TaGaP (P-62m)

The starting structure is that of TiCrP (P-62m), with Ti replaced by Ga and Cr replaced by Ta.

The geometry is from PBEsol (VASP, 450 eV cutoff) under symmetry constraints. Values from the machine-learned potential PET-OMat-S follow a separate relaxation.

Computing times, on virtual CPUs of a shared server
Method | k-points | One run
PBEsol (VASP) | 6×6×10 | not given
r2SCAN (GPAW) | 6×6×10 | 2.6 min on 8 CPUs
PET-OMat-S | n/a | under 1 s on 1 CPU
One run is the wall time to compute the 9-atom cell from scratch, at fixed geometry with those k-points, plus any analysis of its bands, orbitals and charges, which differs between methods.

The density of states is a broadened average over interpolated bands, and can be 20% or more from the value at the Fermi level itself. The formation energy's elemental references include orthorhombic P. The k-mesh alone can make changes of about 3% in the density of states, so its trend here is hardly resolved.

The crystal is hexagonal (P-62m). Its primitive cell in JSON:
{"lattice_angstrom": [[6.9152, 0.0, 0.0], [-3.4576, 5.9887, 0.0], [0.0, 0.0, 3.3448]], "species": ["P", "P", "P", "Ga", "Ga", "Ga", "Ta", "Ta", "Ta"], "fractional": [[0.6667, 0.3333, 0.0], [0.3333, 0.6667, 0.0], [0.0, 0.0, 0.5], [0.3908, 0.3908, 0.5], [0.6092, 0.0, 0.5], [0.0, 0.6092, 0.5], [0.0, 0.2765, 0.0], [0.2765, 0.0, 0.0], [0.7235, 0.7235, 0.0]]}

At 0 K, PBEsol finds it unstable against strain.

Method | Formation energy (eV/atom) | Density of states within 0.4 eV of E_F (states/eV per atom)
PBEsol | −0.251 | 0.48
PET-OMat-S | −0.216 | n/a